Relaxed structures: Nb2VAu2

One point defect at a time was put into Nb2VAu2: Nb-on-V antisite; V-on-Au antisite; Nb-on-Au antisite. The perfect cell has 25 atoms. Its lattice was held, and the atoms relaxed.

A neutral Nb-on-V antisite in Nb2VAu2 (I4/mmm), 25-atom cell, relaxed in r2SCAN:
{"group": "I4/m", "cell": {"a": 7.392, "c": 15.363}, "sites": [["Au", "4e", 0, 0, 0.1977], ["Au", "16i", 0.1013, 0.7002, 0.3029], ["Nb", "2a", 0, 0, 0], ["Nb", "4e", 0, 0, 0.4049], ["Nb", "16i", 0.1012, 0.6965, 0.0961], ["V", "8h", 0.0981, 0.7011, 0.5]]}

A neutral Nb-on-V antisite in Nb2VAu2 (I4/mmm), 25-atom cell, relaxed in PBEsol:
{"group": "I4/m", "cell": {"a": 7.341, "c": 15.207}, "sites": [["Au", "4e", 0, 0, 0.198], ["Au", "16i", 0.1012, 0.7002, 0.3025], ["Nb", "2a", 0, 0, 0], ["Nb", "4e", 0, 0, 0.4048], ["Nb", "16i", 0.1013, 0.6966, 0.0961], ["V", "8h", 0.0982, 0.7011, 0.5]]}

A neutral V-on-Au antisite in Nb2VAu2 (I4/mmm), 25-atom cell, relaxed in r2SCAN:
{"group": "I4", "cell": {"a": 7.392, "c": 15.363}, "sites": [["Au", "2a", 0, 0, 0.3981], ["Au", "8c", 0.0981, 0.6966, 0.5031], ["Au", "8c", 0.0989, 0.7092, 0.8982], ["Nb", "2a", 0, 0, 0.6023], ["Nb", "2a", 0, 0, 0.7884], ["Nb", "8c", 0.0991, 0.7097, 0.1023], ["Nb", "8c", 0.0993, 0.6975, 0.2957], ["V", "2a", 0, 0, 0.0122], ["V", "2a", 0, 0, 0.204], ["V", "8c", 0.0958, 0.6989, 0.6995]]}

A neutral V-on-Au antisite in Nb2VAu2 (I4/mmm), 25-atom cell, relaxed in PBEsol:
{"group": "I4", "cell": {"a": 7.341, "c": 15.207}, "sites": [["Au", "2a", 0, 0, 0.3985], ["Au", "8c", 0.0975, 0.696, 0.5026], ["Au", "8c", 0.0995, 0.7092, 0.8983], ["Nb", "2a", 0, 0, 0.6021], ["Nb", "2a", 0, 0, 0.789], ["Nb", "8c", 0.099, 0.6972, 0.2959], ["Nb", "8c", 0.0995, 0.7097, 0.1024], ["V", "2a", 0, 0, 0.0127], ["V", "2a", 0, 0, 0.2041], ["V", "8c", 0.0959, 0.6986, 0.6992]]}

A neutral Nb-on-Au antisite in Nb2VAu2 (I4/mmm), 25-atom cell, relaxed in r2SCAN:
{"group": "I4", "cell": {"a": 7.392, "c": 15.363}, "sites": [["Au", "2a", 0, 0, 0.3987], ["Au", "8c", 0.0992, 0.6981, 0.8967], ["Au", "8c", 0.1029, 0.6987, 0.5036], ["Nb", "2a", 0, 0, 0.006], ["Nb", "2a", 0, 0, 0.6034], ["Nb", "2a", 0, 0, 0.7893], ["Nb", "8c", 0.0999, 0.7036, 0.104], ["Nb", "8c", 0.1035, 0.7003, 0.2955], ["V", "2a", 0, 0, 0.2038], ["V", "8c", 0.0952, 0.6987, 0.6999]]}

A neutral Nb-on-Au antisite in Nb2VAu2 (I4/mmm), 25-atom cell, relaxed in PBEsol:
{"group": "I4", "cell": {"a": 7.341, "c": 15.207}, "sites": [["Au", "2a", 0, 0, 0.3988], ["Au", "8c", 0.0996, 0.6971, 0.8969], ["Au", "8c", 0.1031, 0.6988, 0.5033], ["Nb", "2a", 0, 0, 0.0053], ["Nb", "2a", 0, 0, 0.6036], ["Nb", "2a", 0, 0, 0.7904], ["Nb", "8c", 0.1, 0.7033, 0.1041], ["Nb", "8c", 0.1037, 0.7003, 0.2956], ["V", "2a", 0, 0, 0.2034], ["V", "8c", 0.0956, 0.6984, 0.6998]]}
